Relaxed structures: CdS

A uniaxial stress strained CdS along [11-20]. Positive strain is tensile. The atoms and the rest of the lattice relaxed, so that the only stress is the imposed one.

CdS (P63/mmc), -1% uniaxial strain along [11-20], relaxed in PBEsol (VASP):
{"group": "Cmcm", "cell": {"a": 3.776, "b": 6.64, "c": 6.387}, "sites": [["Cd", "4a", 0, 0, 0], ["S", "4c", 0, 0.3331, 0.75]]}

CdS (P63/mmc), +1% uniaxial strain along [11-20], relaxed in PBEsol (VASP):
{"group": "Cmcm", "cell": {"a": 3.853, "b": 6.573, "c": 6.361}, "sites": [["Cd", "4a", 0, 0, 0], ["S", "4c", 0, 0.3334, 0.25]]}

CdS (P63/mmc), +2% uniaxial strain along [11-20], relaxed in PBEsol (VASP):
{"group": "Cmcm", "cell": {"a": 3.891, "b": 6.54, "c": 6.35}, "sites": [["Cd", "4a", 0, 0, 0], ["S", "4c", 0, 0.3335, 0.25]]}

CdS (P63/mmc), +2% uniaxial strain along [11-20], other dimensions held, relaxed in PBEsol (VASP):
{"group": "Cmcm", "cell": {"a": 3.891, "b": 6.607, "c": 6.374}, "sites": [["Cd", "4a", 0, 0, 0], ["S", "4c", 0, 0.3331, 0.25]]}
